Relaxed structures: RbBr

Films of RbBr with (110) faces were cut to different thicknesses. Each has the bulk's composition, and bare surfaces. The in-plane lattice was held at the bulk's, and all atoms relaxed.

The (110) surface of RbBr (Fm-3m), 7.4 Å film, relaxed in r2SCAN (VASP):
6
Lattice="4.8978 0 0 0 6.9266 0 0 0 17.9653" pbc="T T F"
Br 2.449 0 6.586
Rb 2.449 3.463 6.629
Rb 0 0 8.983
Br 0 3.463 8.983
Rb 2.449 3.463 11.336
Br 2.449 0 11.379

The (110) surface of RbBr (Fm-3m), 7.4 Å film, relaxed in PBE (VASP):
6
Lattice="4.964 0 0 0 7.0201 0 0 0 17.9653" pbc="T T F"
Br 2.482 0 6.558
Rb 2.482 3.51 6.628
Rb 0 0 8.983
Br 0 3.51 8.983
Rb 2.482 3.51 11.337
Br 2.482 0 11.407

The (110) surface of RbBr (Fm-3m), 9.9 Å film, relaxed in r2SCAN (VASP):
8
Lattice="4.8978 0 0 0 6.9266 0 0 0 20.448" pbc="T T F"
Br 2.449 0 6.603
Rb 2.449 3.463 6.67
Rb 0 0 8.935
Br 0 3.463 8.978
Br 2.449 0 11.47
Rb 2.449 3.463 11.513
Rb 0 0 13.778
Br 0 3.463 13.845

The (110) surface of RbBr (Fm-3m), 9.9 Å film, relaxed in PBE (VASP):
8
Lattice="4.964 0 0 0 7.0201 0 0 0 20.448" pbc="T T F"
Br 2.482 0 6.554
Rb 2.482 3.51 6.662
Rb 0 0 8.886
Br 0 3.51 8.957
Br 2.482 0 11.49
Rb 2.482 3.51 11.562
Rb 0 0 13.786
Br 0 3.51 13.894

The (110) surface of RbBr (Fm-3m), 12.4 Å film, relaxed in r2SCAN (VASP):
10
Lattice="4.8978 0 0 0 6.9266 0 0 0 22.9306" pbc="T T F"
Br 2.449 0 6.622
Rb 2.449 3.463 6.674
Rb 0 0 8.974
Br 0 3.463 8.994
Br 2.449 0 11.465
Rb 2.449 3.463 11.465
Br 0 3.463 13.936
Rb 0 0 13.957
Br 2.449 0 16.309
Rb 2.449 3.463 16.256

The (110) surface of RbBr (Fm-3m), 12.4 Å film, relaxed in PBE (VASP):
10
Lattice="4.964 0 0 0 7.0201 0 0 0 22.9306" pbc="T T F"
Br 2.482 0 6.564
Rb 2.482 3.51 6.648
Rb 0 0 8.925
Br 0 3.51 8.959
Br 2.482 0 11.465
Rb 2.482 3.51 11.465
Rb 0 0 14.005
Br 0 3.51 13.971
Rb 2.482 3.51 16.283
Br 2.482 0 16.366

The (110) surface of RbBr (Fm-3m), 14.9 Å film, relaxed in r2SCAN (VASP):
12
Lattice="4.8978 0 0 0 6.9266 0 0 0 25.4133" pbc="T T F"
Br 2.449 0 6.634
Rb 2.449 3.463 6.696
Rb 0 0 8.979
Br 0 3.463 9.013
Br 2.449 0 11.482
Rb 2.449 3.463 11.504
Rb 0 0 13.909
Br 0 3.463 13.931
Br 2.449 0 16.4
Rb 2.449 3.463 16.434
Rb 0 0 18.718
Br 0 3.463 18.779

The (110) surface of RbBr (Fm-3m), 14.9 Å film, relaxed in PBE (VASP):
12
Lattice="4.964 0 0 0 7.0201 0 0 0 25.4133" pbc="T T F"
Br 2.482 0 6.56
Rb 2.482 3.51 6.653
Rb 0 0 8.909
Br 0 3.51 8.959
Br 2.482 0 11.469
Rb 2.482 3.51 11.5
Rb 0 0 13.913
Br 0 3.51 13.945
Br 2.482 0 16.454
Rb 2.482 3.51 16.504
Rb 0 0 18.76
Br 0 3.51 18.854
